Relaxed structures: CdO

In CdO, one Cd atom in 16 was replaced by Te or Pb. All runs used one cell of 32 atoms, in which the atoms and the lattice relaxed.

Te substituting for Cd in CdO (Fm-3m), 1 in 16, relaxed in r2SCAN (VASP):
{"group": "R3m", "cell": {"a": 13.527, "c": 8.25}, "sites": [["Cd", "9b", 0.0834, 0.1669, 0.6684], ["Cd", "9b", 0.1673, 0.3346, 0.3355], ["Cd", "9b", 0.1704, 0.0852, 0.3427], ["Cd", "18c", 0.0803, 0.4117, 0.6647], ["O", "3a", 0, 0, 0.5027], ["O", "9b", 0.0001, 0.5, 0.5024], ["O", "9b", 0.0699, 0.1398, 0.1475], ["O", "9b", 0.1746, 0.0873, 0.834], ["O", "18c", 0.0842, 0.4162, 0.1638], ["Te", "3a", 0, 0, 0.0094]]}

Te substituting for Cd in CdO (Fm-3m), 1 in 16, relaxed in PBEsol (VASP):
{"group": "R3m", "cell": {"a": 13.458, "c": 8.213}, "sites": [["Cd", "9b", 0.0838, 0.1675, 0.6669], ["Cd", "9b", 0.1676, 0.3352, 0.3357], ["Cd", "9b", 0.1697, 0.0848, 0.3411], ["Cd", "18c", 0.0803, 0.4123, 0.6658], ["O", "3a", 0, 0, 0.5027], ["O", "9b", 0.0002, 0.5001, 0.5019], ["O", "9b", 0.0713, 0.1426, 0.1485], ["O", "9b", 0.1718, 0.0859, 0.8355], ["O", "18c", 0.0841, 0.4163, 0.164], ["Te", "3a", 0, 0, 0.0045]]}

Pb substituting for Cd in CdO (Fm-3m), 1 in 16, relaxed in r2SCAN (VASP):
{"group": "Im-3m", "cell": {"a": 9.51}, "sites": [["Cd", "6b", 0, 0, 0.5], ["Cd", "24h", 0, 0.2524, 0.2524], ["O", "8c", 0.25, 0.25, 0.25], ["O", "12d", 0, 0.25, 0.5], ["O", "12e", 0, 0, 0.2586], ["Pb", "2a", 0, 0, 0]]}

Pb substituting for Cd in CdO (Fm-3m), 1 in 16, relaxed in PBEsol (VASP):
{"group": "Im-3m", "cell": {"a": 9.473}, "sites": [["Cd", "6b", 0, 0, 0.5], ["Cd", "24h", 0, 0.2524, 0.2524], ["O", "8c", 0.25, 0.25, 0.25], ["O", "12d", 0, 0.25, 0.5], ["O", "12e", 0, 0, 0.2575], ["Pb", "2a", 0, 0, 0]]}
